Orthorhombic YZrCo2Al from first principles

The starting structure is a calculated one from the Open Quantum Materials Database.

VASP relaxed the cell in r2SCAN, with PBE PAW potentials (Al, Co, Y_sv, Zr_sv), a 450 eV cutoff, Gaussian smearing of 0.1 eV. That geometry also served for the hybrid HSE06 (VASP). A copy was also relaxed with PBEsol (Quantum ESPRESSO) and the machine-learned potential PET-OMat-S.

Computing times, on virtual CPUs of a shared AMD EPYC server
Method | k-points | One run
r2SCAN (VASP) | 11×11×11 | not given
r2SCAN (GPAW) | 11×11×11 | 4.5 min on 8 CPUs
PBEsol (Quantum ESPRESSO) | 11×11×11 | not given
TM (VASP) | 11×11×11 | not given
r2SCAN+rVV10 (VASP) | 11×11×11 | not given
HSE06 (VASP) | 10×10×10 | not given
PET-OMat-S | n/a | under 1 s on 1 CPU
PBEsol+DMFT (w2dynamics) | 10×10×10 | not given
One run is the wall time to compute the 5-atom cell from scratch, at fixed geometry with those k-points, plus any analysis of its bands, orbitals and charges, which differs between methods. HSE06 (VASP) takes its exact exchange from every second k-point along each axis. DMFT's k-points and times are for primitive cells, which can have fewer atoms, and one run covers its bands and all the iterations of its loop.

The properties listed below are for a state with no moment on Co. HSE06 tends to make a metal's bands too wide and its moments too large, so a GGA is often nearer to measurement. The density of states is a broadened average over interpolated bands, and can be 20% or more from the value at the Fermi level itself. The k-mesh alone can make changes of about 3% in the density of states, so its trend here is hardly resolved.

The crystal is orthorhombic (Imm2). Its primitive cell in extended XYZ format, in Å:
5
Lattice="-2.0165 2.6662 3.9436 2.0165 -2.6662 3.9436 2.0165 2.6662 -3.9436" pbc="T T T"
Al 2.017 0 2.359
Co 0 1.478 2.294
Co 2.017 1.188 -1.65
Y 0 0 0.009
Zr 0 0 4.659

Property | Method and value
Formation energy (eV/atom) | r2SCAN gives −0.302, PBEsol gives −0.380, PET-OMat-S gives −0.403
Volume per atom (Å³) | r2SCAN gives 16.96, PBEsol gives 16.53, PET-OMat-S gives 17.20
Bulk modulus (GPa) | PET-OMat-S gives 114
Density of states within 0.4 eV of E_F (states/eV per atom) | r2SCAN gives 0.90, HSE06 gives 0.58, PBEsol gives 0.95

It has no band gap in r2SCAN. It has none in HSE06 either. Dynamical mean-field theory (PBEsol+DMFT in w2dynamics; U = 7.3 eV and J = 0.88 eV on Co d) describes the paramagnet at 600 K. Such results depend on U and J. The paramagnet is a Fermi liquid. It has a mass enhancement of 1.2 and no large unscreened d moment.

At 0 K, PET-OMat-S finds no imaginary vibration in a supercell of 40 atoms.